Relaxed structures: CuInO2

In CuInO2, one In atom in 8 was replaced by Cd or Pb. All runs used one cell of 32 atoms, in which the atoms and the lattice relaxed.

CuInO2 (P63/mmc), relaxed in PBE (Quantum ESPRESSO):
{"group": "P6_3/mmc", "cell": {"a": 3.344, "c": 11.648}, "sites": [["Cu", "2c", "1/3", "2/3", 0.25], ["In", "2a", 0, 0, 0], ["O", "4f", "1/3", "2/3", 0.0913]]}

Cd substituting for In in CuInO2 (P63/mmc), 1 in 8, relaxed in PBE (Quantum ESPRESSO):
{"group": "P-3m1", "cell": {"a": 6.709, "c": 11.67}, "sites": [["Cd", "1a", 0, 0, 0], ["Cu", "2d", "1/3", "2/3", 0.7488], ["Cu", "6i", 0.1764, 0.3529, 0.2503], ["In", "1b", 0, 0, 0.5], ["In", "3e", 0, 0.5, 0], ["In", "3f", 0, 0.5, 0.5], ["O", "2d", "1/3", "2/3", 0.5905], ["O", "2d", "1/3", "2/3", 0.9051], ["O", "6i", 0.1669, 0.3338, 0.4091], ["O", "6i", 0.1752, 0.3504, 0.0942]]}

Pb substituting for In in CuInO2 (P63/mmc), 1 in 8, spin-polarized, relaxed in PBE (Quantum ESPRESSO):
{"group": "P-3m1", "cell": {"a": 6.772, "c": 11.686}, "sites": [["Cu", "2d", "1/3", "2/3", 0.749], ["Cu", "6i", 0.1785, 0.357, 0.2528], ["In", "1b", 0, 0, 0.5], ["In", "3e", 0, 0.5, 0], ["In", "3f", 0, 0.5, 0.5], ["O", "2d", "1/3", "2/3", 0.5906], ["O", "2d", "1/3", "2/3", 0.907], ["O", "6i", 0.1671, 0.3343, 0.4107], ["O", "6i", 0.1773, 0.3546, 0.0958], ["Pb", "1a", 0, 0, 0]]}
